Relaxed structures: WMo3N4

The Mo and W atoms of WMo3N4 were arranged in different patterns on the sites that they share. All patterns used one cell of 16 atoms with 8 of these sites, and the atoms and the lattice relaxed.

WMo3N4 (P-1), relaxed in r2SCAN:
{"group": "P-1", "cell": {"a": 2.846, "b": 4.943, "c": 6.356, "alpha": 112.66, "beta": 102.92, "gamma": 90.01}, "sites": [["Mo", "1a", 0, 0, 0], ["Mo", "2i", 0.2493, 0.2326, 0.4978], ["N", "2i", 0.1222, 0.7849, 0.2447], ["N", "2i", 0.3725, 0.7023, 0.7455], ["W", "1e", 0.5, 0.5, 0]]}

WMo3N4 (P-1), relaxed in PBE:
{"group": "P-1", "cell": {"a": 2.857, "b": 4.95, "c": 6.384, "alpha": 67.26, "beta": 77.08, "gamma": 89.99}, "sites": [["Mo", "1a", 0, 0, 0], ["Mo", "2i", 0.2486, 0.2457, 0.5018], ["N", "2i", 0.124, 0.7875, 0.7524], ["N", "2i", 0.375, 0.7049, 0.2505], ["W", "1e", 0.5, 0.5, 0]]}

WMo3N4 (Fdd2), relaxed in PBE:
{"group": "Fdd2", "cell": {"a": 9.895, "b": 11.425, "c": 5.716}, "sites": [["Mo", "8a", 0, 0, 0.2468], ["Mo", "16b", 0.0007, 0.2491, 0.2492], ["N", "16b", 0.0825, 0.1239, 0.5014], ["N", "16b", 0.0841, 0.1254, 0.9964], ["W", "8a", 0, 0, 0.7507]]}

WMo3N4 (Fmm2), relaxed in r2SCAN:
{"group": "Fmm2", "cell": {"a": 5.702, "b": 11.377, "c": 9.871}, "sites": [["Mo", "8c", 0, 0.1236, 0.624], ["Mo", "16e", 0.2389, 0.1253, 0.3753], ["N", "4a", 0, 0, 0.2892], ["N", "4a", 0, 0, 0.7938], ["N", "8b", 0.25, 0.25, 0.2078], ["N", "8c", 0, 0.245, 0.9611], ["N", "8d", 0.244, 0, 0.0435], ["W", "8c", 0, 0.126, 0.13]]}

WMo3N4 (Fmm2), relaxed in PBE:
{"group": "Fmm2", "cell": {"a": 5.715, "b": 11.424, "c": 9.897}, "sites": [["Mo", "8c", 0, 0.124, 0.879], ["Mo", "16e", 0.248, 0.125, 0.1288], ["N", "4a", 0, 0, 0.2149], ["N", "4a", 0, 0, 0.7116], ["N", "8b", 0.25, 0.25, 0.2967], ["N", "8c", 0, 0.2486, 0.5441], ["N", "8d", 0.2453, 0, 0.4609], ["W", "8c", 0, 0.1259, 0.3782]]}

WMo3N4 (P2/m), relaxed in r2SCAN:
{"group": "P2/m", "cell": {"a": 4.926, "b": 2.844, "c": 5.699, "beta": 90.02}, "sites": [["Mo", "1a", 0, 0, 0], ["Mo", "1c", 0, 0, 0.5], ["Mo", "1h", 0.5, 0.5, 0.5], ["N", "2m", 0.336, 0, 0.248], ["N", "2n", 0.1694, 0.5, 0.7506], ["W", "1e", 0.5, 0.5, 0]]}
